Relaxed structures: Y3ZnGa3Ge2

One point defect at a time was put into Y3ZnGa3Ge2: Ge vacancy; Y vacancy; O interstitial. The perfect cell has 27 atoms. Its lattice was held, and the atoms relaxed.

Y3ZnGa3Ge2 (P31m), relaxed in r2SCAN:
{"group": "P31m", "cell": {"a": 7.104, "c": 4.114}, "sites": [["Ga", "3c", 0, 0.7561, 0.4998], ["Ge", "2b", "1/3", "2/3", 0.5003], ["Y", "3c", 0, 0.3979, 0.9998], ["Zn", "1a", 0, 0, 0.0004]]}

Y3ZnGa3Ge2 (P31m), relaxed in PBEsol:
{"group": "P31m", "cell": {"a": 7.043, "c": 4.072}, "sites": [["Ga", "3c", 0, 0.7551, 0.4997], ["Ge", "2b", "1/3", "2/3", 0.5005], ["Y", "3c", 0, 0.3986, 0.0001], ["Zn", "1a", 0, 0, 0.9997]]}

A neutral Ge vacancy in Y3ZnGa3Ge2 (P31m), 27-atom cell, relaxed in r2SCAN:
{"group": "R3", "cell": {"a": 12.304, "c": 12.343}, "sites": [["Ga", "9b", 0.1528, 0.4137, 0.5001], ["Ga", "9b", 0.1617, 0.4135, 0.165], ["Ga", "9b", 0.17, 0.4205, 0.8358], ["Ge", "3a", 0, 0, 0.4926], ["Ge", "3a", 0, 0, 0.8388], ["Ge", "9b", 0.0053, 0.6693, 0.4996], ["Y", "9b", 0.0616, 0.8638, 0.0049], ["Y", "9b", 0.0639, 0.8673, 0.6663], ["Y", "9b", 0.0689, 0.8674, 0.328], ["Zn", "9b", 0.0046, 0.3364, 0.6675]]}

A neutral Ge vacancy in Y3ZnGa3Ge2 (P31m), 27-atom cell, relaxed in PBEsol:
{"group": "R3", "cell": {"a": 12.199, "c": 12.215}, "sites": [["Ga", "9b", 0.1549, 0.4142, 0.4998], ["Ga", "9b", 0.1629, 0.4139, 0.1653], ["Ga", "9b", 0.1695, 0.4206, 0.8357], ["Ge", "3a", 0, 0, 0.4932], ["Ge", "3a", 0, 0, 0.8382], ["Ge", "9b", 0.0056, 0.6692, 0.4997], ["Y", "9b", 0.061, 0.8641, 0.0053], ["Y", "9b", 0.0644, 0.8676, 0.6663], ["Y", "9b", 0.068, 0.8671, 0.328], ["Zn", "9b", 0.0041, 0.3368, 0.6673]]}

A neutral Y vacancy in Y3ZnGa3Ge2 (P31m), 27-atom cell, relaxed in r2SCAN:
26
Lattice="7.1039 0 4.1144 -3.5519 6.1521 4.1144 -3.5519 -6.1521 4.1144" pbc="T T T"
Ga -0.93 -1.501 2.016
Ga 1.765 0.055 2.016
Ga -0.913 1.581 2.033
Y -2.187 -3.655 4.127
Y 1.402 -2.428 4.067
Y -2.927 -0.013 4.106
Zn -0.029 0.051 4.057
Y 4.259 0.067 4.127
Y 1.475 2.528 4.106
Y -2.144 3.713 4.141
Ge -0.003 -4.06 6.181
Ge -3.567 -2.011 6.173
Ge 3.517 -2.028 6.181
Ga -0.885 -1.492 6.162
Ga -5.329 0.003 6.226
Ga 1.734 0.02 6.162
Ga -0.83 1.438 6.192
Ge -3.604 2.083 6.171
Ge 3.525 2.083 6.173
Ge -0.002 4.162 6.171
Ga 2.662 4.617 6.226
Zn 3.536 -6.124 8.227
Y -2.672 0.057 8.235
Y 1.287 2.343 8.235
Zn 0.317 -0.549 8.276
Ga -0.871 1.508 10.275

A neutral Y vacancy in Y3ZnGa3Ge2 (P31m), 27-atom cell, relaxed in PBEsol:
26
Lattice="7.0434 0 4.0715 -3.5217 6.0997 4.0715 -3.5217 -6.0997 4.0715" pbc="T T T"
Ga -0.921 -1.492 1.997
Ga 1.753 0.051 1.997
Ga -0.904 1.566 2.009
Y 1.393 -2.413 4.022
Zn -0.027 0.047 4.022
Y -2.15 -3.621 4.088
Y -2.901 -0.007 4.055
Y 4.211 0.052 4.088
Y 1.456 2.509 4.055
Y -2.123 3.677 4.098
Ge 0.019 -4.018 6.13
Ge -3.548 -1.996 6.094
Ge 3.47 -2.025 6.13
Ga -0.886 -1.479 6.09
Ga 1.724 0.028 6.09
Ga -0.832 1.442 6.135
Ge -3.565 2.062 6.104
Ge 3.503 2.075 6.094
Ge -0.003 4.119 6.104
Ga -5.28 0.009 6.169
Ga 2.632 4.577 6.169
Zn 3.505 -6.07 8.149
Y -2.664 0.052 8.15
Y 1.287 2.333 8.15
Zn 0.303 -0.524 8.187
Ga -0.854 1.478 10.162

A neutral O interstitial in Y3ZnGa3Ge2 (P31m), 27-atom cell, relaxed in r2SCAN:
28
Lattice="7.1039 0 4.1144 -3.5519 6.1521 4.1144 -3.5519 -6.1521 4.1144" pbc="T T T"
Ga -0.905 -1.441 2.116
Ga 1.673 0.048 2.116
Ga -0.844 1.43 2.333
Y -2.287 -3.717 4.061
Y 1.354 -2.378 4.099
Y 4.335 0.106 4.061
Y -2.868 -0.014 4.163
Y 1.418 2.461 4.163
Y -2.127 3.652 4.153
Zn -3.473 5.984 4.196
Zn -0.03 0.021 4.366
Ge -0.125 -4.076 6.091
Ge 3.565 -1.946 6.091
Ge -3.612 -2.052 6.195
Ga -0.958 -1.559 6.196
Ga 1.801 0.034 6.196
Ge -3.592 2.066 6.194
Ge 3.555 2.086 6.195
Ge -0.021 4.127 6.194
Ga -0.925 1.571 6.271
O 2.619 -4.569 7.862
Y 1.469 -2.576 8.181
Zn 0.049 -0.116 8.163
Y -2.848 0.008 8.231
Y 1.389 2.454 8.231
Ga -0.927 1.574 9.982
Ga -0.845 -1.487 10.267
Ga 1.683 -0.028 10.267

A neutral O interstitial in Y3ZnGa3Ge2 (P31m), 27-atom cell, relaxed in PBEsol:
28
Lattice="7.0434 0 4.0715 -3.5217 6.0997 4.0715 -3.5217 -6.0997 4.0715" pbc="T T T"
Ga -0.899 -1.45 2.098
Ga 1.678 0.037 2.098
Ga -0.849 1.439 2.288
Y -2.265 -3.681 4.023
Y 4.293 0.105 4.023
Y 1.343 -2.358 4.062
Y -2.845 -0.016 4.118
Y 1.409 2.44 4.118
Y -2.107 3.619 4.113
Zn -3.442 5.931 4.151
Zn -0.032 0.023 4.287
Ge -0.117 -4.042 6.026
Ge 3.532 -1.936 6.026
Ge -3.579 -2.038 6.131
Ga -0.944 -1.54 6.129
Ga 1.779 0.032 6.129
Ge -3.559 2.046 6.135
Ge 3.527 2.065 6.132
Ge -0.019 4.089 6.135
Ga -0.914 1.551 6.203
O 2.591 -4.52 7.801
Y 1.451 -2.545 8.096
Zn 0.041 -0.103 8.09
Y -2.828 0 8.145
Y 1.387 2.433 8.145
Ga -0.926 1.573 9.863
Ga -0.852 -1.484 10.167
Ga 1.684 -0.02 10.167
